Relaxed structures: LaMnO3

Biaxial strain was applied to LaMnO3 in the (001) plane. Positive strain is tensile. The atoms and the rest of the lattice relaxed, so that the only stress is the imposed one.

LaMnO3 (Pnma), -1.6% biaxial strain in the (001) plane, spin-polarized, relaxed in r2SCAN (VASP):
{"group": "Pnma", "cell": {"a": 5.449, "b": 7.714, "c": 5.621}, "sites": [["La", "4c", 0.0156, 0.25, 0.504], ["Mn", "4a", 0, 0, 0], ["O", "4c", 0.0073, 0.75, 0.9251], ["O", "8d", 0.232, 0.5395, 0.2678]]}

LaMnO3 (Pnma), -1.6% biaxial strain in the (001) plane, spin-polarized, relaxed in PBEsol (Quantum ESPRESSO):
{"group": "Pnma", "cell": {"a": 5.404, "b": 7.621, "c": 5.563}, "sites": [["La", "4c", 0.0157, 0.25, 0.5033], ["Mn", "4a", 0, 0, 0], ["O", "4c", 0.0053, 0.75, 0.9308], ["O", "8d", 0.2337, 0.5363, 0.2659]]}

LaMnO3 (Pnma), -0.8% biaxial strain in the (001) plane, spin-polarized, relaxed in r2SCAN (VASP):
{"group": "Pnma", "cell": {"a": 5.494, "b": 7.776, "c": 5.58}, "sites": [["La", "4c", 0.0224, 0.25, 0.5049], ["Mn", "4a", 0, 0, 0], ["O", "4c", 0.0098, 0.75, 0.9271], ["O", "8d", 0.2253, 0.5387, 0.2739]]}

LaMnO3 (Pnma), -0.8% biaxial strain in the (001) plane, spin-polarized, relaxed in PBEsol (Quantum ESPRESSO):
{"group": "Pnma", "cell": {"a": 5.448, "b": 7.683, "c": 5.531}, "sites": [["La", "4c", 0.0238, 0.25, 0.5044], ["Mn", "4a", 0, 0, 0], ["O", "4c", 0.0082, 0.75, 0.9316], ["O", "8d", 0.2261, 0.5362, 0.2734]]}

LaMnO3 (Pnma), +0.8% biaxial strain in the (001) plane, spin-polarized, relaxed in r2SCAN (VASP):
{"group": "Pnma", "cell": {"a": 5.582, "b": 7.902, "c": 5.498}, "sites": [["La", "4c", 0.0327, 0.25, 0.5075], ["Mn", "4a", 0, 0, 0], ["O", "4c", 0.0131, 0.75, 0.93], ["O", "8d", 0.217, 0.5379, 0.2811]]}

LaMnO3 (Pnma), +0.8% biaxial strain in the (001) plane, spin-polarized, relaxed in PBEsol (Quantum ESPRESSO):
{"group": "Pnma", "cell": {"a": 5.536, "b": 7.807, "c": 5.463}, "sites": [["La", "4c", 0.0339, 0.25, 0.5074], ["Mn", "4a", 0, 0, 0], ["O", "4c", 0.0121, 0.75, 0.9324], ["O", "8d", 0.2176, 0.5368, 0.2812]]}

LaMnO3 (Pnma), +1.6% biaxial strain in the (001) plane, spin-polarized, relaxed in r2SCAN (VASP):
{"group": "Pnma", "cell": {"a": 5.627, "b": 7.965, "c": 5.459}, "sites": [["La", "4c", 0.0372, 0.25, 0.5091], ["Mn", "4a", 0, 0, 0], ["O", "4c", 0.0144, 0.75, 0.9311], ["O", "8d", 0.2141, 0.5379, 0.2836]]}

LaMnO3 (Pnma), +1.6% biaxial strain in the (001) plane, spin-polarized, relaxed in PBEsol (Quantum ESPRESSO):
{"group": "Pnma", "cell": {"a": 5.58, "b": 7.869, "c": 5.427}, "sites": [["La", "4c", 0.0386, 0.25, 0.509], ["Mn", "4a", 0, 0, 0], ["O", "4c", 0.0135, 0.75, 0.9331], ["O", "8d", 0.2143, 0.537, 0.2844]]}

LaMnO3 (Pnma), +1.6% biaxial strain in the (001) plane, other dimensions held, spin-polarized, relaxed in r2SCAN (VASP):
{"group": "Pnma", "cell": {"a": 5.627, "b": 7.965, "c": 5.539}, "sites": [["La", "4c", 0.0351, 0.25, 0.5082], ["Mn", "4a", 0, 0, 0], ["O", "4c", 0.0152, 0.75, 0.9277], ["O", "8d", 0.2158, 0.5392, 0.2814]]}

LaMnO3 (Pnma), +1.6% biaxial strain in the (001) plane, other dimensions held, spin-polarized, relaxed in PBEsol (Quantum ESPRESSO):
{"group": "Pnma", "cell": {"a": 5.58, "b": 7.869, "c": 5.498}, "sites": [["La", "4c", 0.0368, 0.25, 0.5083], ["Mn", "4a", 0, 0, 0], ["O", "4c", 0.0145, 0.75, 0.929], ["O", "8d", 0.216, 0.5387, 0.2819]]}
